Relaxed structures: Ge3As4

One point defect at a time was put into Ge3As4: As vacancy (site 3 of 4); Ge vacancy (site 2 of 2); As-on-Ge antisite (site 2 of 2). The perfect cell has 28 atoms. Its lattice was held, and the atoms relaxed.

A neutral As vacancy (site 3 of 4) in Ge3As4 (P31c), 28-atom cell, relaxed in PBEsol:
27
Lattice="0 0 7.38 10.3136 0 0 -5.1568 8.9318 0" pbc="T T T"
Ge 4.691 6.61 0.055
As 0.043 5.901 0.477
As -5.064 8.798 0.984
Ge -2.194 5.058 1.175
Ge 1.87 4.433 1.41
Ge 0.342 8.187 1.385
As 7.934 2.627 1.648
As 3.593 0.757 2.018
As 4.149 5.517 2.25
As 6.73 5.927 3.03
As 6.966 0.121 3.138
As 1.491 2.943 3.317
Ge -3.053 8.343 3.594
Ge -0.972 2.612 3.743
Ge 3.538 7.465 3.821
As 5.08 2.864 4.115
As -0.062 0.339 4.572
Ge 7.182 4.13 4.75
Ge 5.457 0.571 5.068
Ge 2.944 3.932 5.081
As -1.717 8.067 5.716
As 2.65 6.509 5.962
As -3.385 5.925 6.558
As 1.497 2.91 6.833
As 1.892 8.898 6.878
Ge 9.125 1.548 6.988
Ge 2.219 0.602 7.355

A neutral Ge vacancy (site 2 of 2) in Ge3As4 (P31c), 28-atom cell, relaxed in PBEsol:
27
Lattice="0 0 7.38 10.3136 0 0 -5.1568 8.9318 0" pbc="T T T"
Ge 1.619 0.328 0.314
As 0.214 5.966 0.393
Ge 0.374 8.39 1.113
Ge 2.046 4.48 1.239
Ge -1.928 5.093 1.347
As 4.313 5.546 1.924
As 7.976 2.617 1.969
As 3.155 0.901 2.319
As 7.102 0.01 2.964
As 1.802 2.854 3.14
As -3.451 5.982 3.101
Ge -0.535 2.13 3.701
Ge 3.496 7.167 3.653
Ge -2.981 8.238 3.988
As 5.334 2.832 4.091
As 5.039 8.828 4.704
Ge 5.629 0.447 4.915
Ge 7.082 4.372 4.992
Ge 3.202 3.611 5.105
As -0.961 3.501 5.738
As 2.814 5.985 5.711
As -1.866 7.939 6.205
As 2.133 8.826 6.732
As 1.722 2.725 6.87
As -3.404 6.014 6.862
As 9.034 1.566 7.345
Ge 4.574 7.112 7.275

A neutral As-on-Ge antisite (site 2 of 2) in Ge3As4 (P31c), 28-atom cell, relaxed in PBEsol:
28
Lattice="0 0 7.38 10.3136 0 0 -5.1568 8.9318 0" pbc="T T T"
Ge 2.167 0.611 0.069
As 0.022 5.958 0.412
As 5.177 8.778 1.07
Ge -2.138 5.042 1.25
Ge 1.855 4.503 1.279
Ge 0.284 8.264 1.338
As 7.891 2.569 1.976
As 3.516 0.856 2.14
As 4.084 5.453 2.089
As 6.71 6.097 2.962
As 6.982 0.079 3.105
As 1.721 2.831 3.069
Ge -0.592 2.25 3.662
Ge 3.525 7.338 3.699
Ge -2.965 8.35 3.742
As 5.159 2.942 4.107
As 10.284 0.033 4.684
Ge 6.95 4.487 4.868
Ge 2.983 3.823 5
Ge 5.517 0.654 5.063
As -1.145 3.707 5.535
As 2.673 6.252 5.768
As -1.639 8.134 5.85
As -3.412 6.096 6.721
As 1.533 2.891 6.769
As 1.906 8.822 6.834
As 8.865 1.565 7.274
Ge 4.597 6.66 7.356
